Relaxed structures: Pb2SbI

In Pb2SbI, every Pb atom was replaced by Cd, Sn or Ba. Each began in the structure of Pb2SbI, and the atoms and the lattice relaxed within its symmetry.

Ba2SbI (P4/mmm), held on the lattice of Pb2SbI, relaxed in PBE (VASP):
{"group": "P4/mmm", "cell": {"a": 4.718, "c": 6.509}, "sites": [["Ba", "1a", 0, 0, 0], ["Ba", "1d", 0.5, 0.5, 0.5], ["I", "1b", 0, 0, 0.5], ["Sb", "1c", 0.5, 0.5, 0]]}
